Relaxed structures: Ba2HfO4

In Ba2HfO4, every Hf atom was replaced by Ti, Zr or Pb. Each began in the structure of Ba2HfO4, and the atoms and the lattice relaxed within its symmetry.

Ba2PbO4 (I4/mmm), held on the lattice of Ba2HfO4, relaxed in PBEsol (VASP):
{"group": "I4/mmm", "cell": {"a": 4.144, "c": 13.441}, "sites": [["Ba", "4e", 0, 0, 0.3531], ["O", "4c", 0, 0.5, 0], ["O", "4e", 0, 0, 0.163], ["Pb", "2a", 0, 0, 0]]}
